Relaxed structures: BaAl2Te4

In BaAl2Te4, every Ba atom was replaced by Sr or Pb. Each began in the structure of BaAl2Te4, and the atoms and the lattice relaxed within its symmetry.

BaAl2Te4 (I422), relaxed in revPBE (GPAW):
{"group": "I422", "cell": {"a": 8.854, "c": 6.793}, "sites": [["Al", "4c", 0, 0.5, 0], ["Ba", "2a", 0, 0, 0], ["Te", "8j", 0.1639, 0.3361, 0.75]]}

BaAl2Te4 (I422), relaxed in SCAN (VASP):
{"group": "I422", "cell": {"a": 8.634, "c": 6.723}, "sites": [["Al", "4c", 0, 0.5, 0], ["Ba", "2a", 0, 0, 0], ["Te", "8j", 0.1661, 0.3339, 0.75]]}

SrAl2Te4 (I422), relaxed in PBEsol (Quantum ESPRESSO):
{"group": "I422", "cell": {"a": 8.201, "c": 6.634}, "sites": [["Al", "4c", 0, 0.5, 0], ["Sr", "2a", 0, 0, 0], ["Te", "8j", 0.1767, 0.3233, 0.75]]}

PbAl2Te4 (I422), unstable to distortion according to a learned potential, relaxed in revPBE (GPAW):
{"group": "I422", "cell": {"a": 8.405, "c": 6.774}, "sites": [["Al", "4c", 0, 0.5, 0], ["Pb", "2a", 0, 0, 0], ["Te", "8j", 0.1731, 0.3269, 0.75]]}

PbAl2Te4 (I422), unstable to distortion according to a learned potential, relaxed in SCAN (VASP):
{"group": "I422", "cell": {"a": 8.233, "c": 6.704}, "sites": [["Al", "4c", 0, 0.5, 0], ["Pb", "2a", 0, 0, 0], ["Te", "8j", 0.1745, 0.3255, 0.75]]}

PbAl2Te4 (I422), unstable to distortion according to a learned potential, relaxed in rev-vdW-DF2 (CP2K):
{"group": "I422", "cell": {"a": 8.323, "c": 6.735}, "sites": [["Al", "4c", 0, 0.5, 0], ["Pb", "2a", 0, 0, 0], ["Te", "8j", 0.1743, 0.3257, 0.75]]}

SrAl2Te4 (I422), held on the lattice of BaAl2Te4, relaxed in PBEsol (Quantum ESPRESSO):
{"group": "I422", "cell": {"a": 8.464, "c": 6.642}, "sites": [["Al", "4c", 0, 0.5, 0], ["Sr", "2a", 0, 0, 0], ["Te", "8j", 0.1721, 0.3279, 0.75]]}

SrAl2Te4 (I422), held on the lattice of BaAl2Te4, relaxed in rev-vdW-DF2 (CP2K):
{"group": "I422", "cell": {"a": 8.608, "c": 6.743}, "sites": [["Al", "4c", 0, 0.5, 0], ["Sr", "2a", 0, 0, 0], ["Te", "8j", 0.1693, 0.3307, 0.75]]}
